Relaxed structures: W3MoS8

One point defect at a time was put into W3MoS8: W vacancy (site 1 of 2); W vacancy (site 2 of 2); Mo-on-W antisite (site 2 of 2). The perfect cell has 36 atoms. Its lattice was held, and the atoms relaxed.

A neutral W vacancy (site 1 of 2) in W3MoS8 (P-6m2), 36-atom cell, relaxed in rVV10:
{"group": "P321", "cell": {"a": 5.567, "c": 24.935}, "sites": [["Mo", "1a", 0, 0, 0], ["Mo", "2d", "1/3", "2/3", 0], ["S", "2c", 0, 0, 0.187], ["S", "2c", 0, 0, 0.3142], ["S", "2d", "1/3", "2/3", 0.1869], ["S", "2d", "1/3", "2/3", 0.314], ["S", "2d", "1/3", "2/3", 0.6858], ["S", "2d", "1/3", "2/3", 0.813], ["S", "6g", 0, 0.3333, 0.9367], ["S", "6g", 0.0153, 0.348, 0.4383], ["W", "2d", "1/3", "2/3", 0.5133], ["W", "6g", 0.0001, 0.3334, 0.7494]]}

A neutral W vacancy (site 2 of 2) in W3MoS8 (P-6m2), 36-atom cell, relaxed in rVV10:
35
Lattice="0 5.5668 0 4.821 2.7834 0 0 0 -24.9346" pbc="T T T"
S 3.201 1.859 -23.36
S 1.594 4.642 -23.361
S 4.808 4.642 -23.361
S 1.594 0.931 -20.27
S 3.201 3.714 -20.27
S 4.808 6.498 -20.27
W 3.201 1.859 -18.684
W 1.594 4.642 -18.684
W 4.808 4.642 -18.684
S 1.594 0.931 -17.099
S 3.201 3.714 -17.099
S 4.808 6.498 -17.099
S 3.201 1.859 -14.012
S 1.594 4.642 -14.013
S 4.808 4.642 -14.012
Mo 1.594 0.931 -12.435
Mo 3.201 3.714 -12.435
Mo 4.807 6.498 -12.435
S 3.201 1.859 -10.855
S 1.594 4.642 -10.862
S 4.808 4.642 -10.856
S 0.061 3.752 -7.771
S 3.131 3.759 -7.771
S 1.59 6.414 -7.771
W 3.201 1.859 -6.565
W 1.594 4.642 -5.902
S 1.665 0.975 -4.695
S 3.203 3.63 -4.695
S 4.734 6.537 -4.695
S 3.201 1.859 -1.592
S 1.594 4.642 -1.599
S 4.808 4.642 -1.599
W 1.594 0.93 -0.012
W 3.2 3.714 -0.012
W 4.808 6.498 -0.012

A neutral Mo-on-W antisite (site 2 of 2) in W3MoS8 (P-6m2), 36-atom cell, relaxed in rVV10:
{"group": "P31m", "cell": {"a": 5.567, "c": 24.935}, "sites": [["Mo", "1a", 0, 0, 0.7497], ["Mo", "3c", 0, 0.6667, 0.5001], ["S", "1a", 0, 0, 0.0635], ["S", "1a", 0, 0, 0.4369], ["S", "1a", 0, 0, 0.5634], ["S", "1a", 0, 0, 0.9363], ["S", "2b", "1/3", "2/3", 0.0635], ["S", "2b", "1/3", "2/3", 0.4369], ["S", "2b", "1/3", "2/3", 0.5634], ["S", "2b", "1/3", "2/3", 0.9363], ["S", "3c", 0, 0.6659, 0.6863], ["S", "3c", 0, 0.6659, 0.8132], ["S", "3c", 0, 0.6667, 0.1867], ["S", "3c", 0, 0.6667, 0.3139], ["W", "1a", 0, 0, 0.2503], ["W", "2b", "1/3", "2/3", 0.2503], ["W", "2b", "1/3", "2/3", 0.7497], ["W", "3c", 0, "2/3", 0.9999]]}
